Relaxed structures: MgY2Ge2

In MgY2Ge2, every Mg atom was replaced by Ca, Ti or Ag. Each began in the structure of MgY2Ge2, and the atoms and the lattice relaxed within its symmetry.

AgY2Ge2 (P4/mbm), held on the lattice of MgY2Ge2, relaxed in PBE (GPAW):
{"group": "P4/mbm", "cell": {"a": 7.28, "c": 4.247}, "sites": [["Ag", "2a", 0, 0, 0], ["Ge", "4g", 0.1257, 0.3743, 0], ["Y", "4h", 0.1759, 0.6759, 0.5]]}
